Orthorhombic Au3Ga3Sb2 from first principles

Au3Ga3Sb2 was modelled from Ag3In3Sb2 (Pmm2; itself made from Ag3Sn by substitution) by replacing Ag by Au, then replacing In by Ga.

VASP relaxed the cell in PBE, with PBE PAW potentials (Ga_d, Sb, Au), a 450 eV cutoff, Gaussian smearing of 0.1 eV. A copy was also relaxed with the machine-learned potential PET-OMAD-S.

Computing times, on virtual CPUs of a shared server
Method | k-points | One run
PBE (VASP) | 7×4×7 | 3.4 min on 1 CPU
PET-OMAD-S | n/a | under 1 s on 1 CPU
One run is the wall time to compute the 8-atom cell from scratch, at fixed geometry with those k-points, plus any analysis of its bands, orbitals and charges, which differs between methods.

The density of states is a broadened average over interpolated bands, and can be 20% or more from the value at the Fermi level itself.

data_Au3Ga3Sb2
_symmetry_space_group_name_H-M 'Pmm2'
_symmetry_Int_Tables_number 25
_cell_length_a 4.633
_cell_length_b 8.067
_cell_length_c 5.043
_cell_angle_alpha 90
_cell_angle_beta 90
_cell_angle_gamma 90
loop_
_atom_site_label
_atom_site_fract_x
_atom_site_fract_y
_atom_site_fract_z
Au1 0 0.5 0.217
Au2 0.5 0.3051 0.0082
Ga1 0.5 0 0.1607
Ga2 0 0.2489 0.8133
Sb1 0 0 0.4591
Sb2 0.5 0.5 0.5203

Property | PBE | PET-OMAD-S
Formation energy (eV/atom) | −0.058 | −0.043
Volume per atom (Å³) | 23.56 | 22.10
Density of states within 0.4 eV of E_F (states/eV per atom) | 0.38 | n/a

It has no band gap in PBE.

At 0 K, PET-OMAD-S finds a vibration that is very soft or unstable.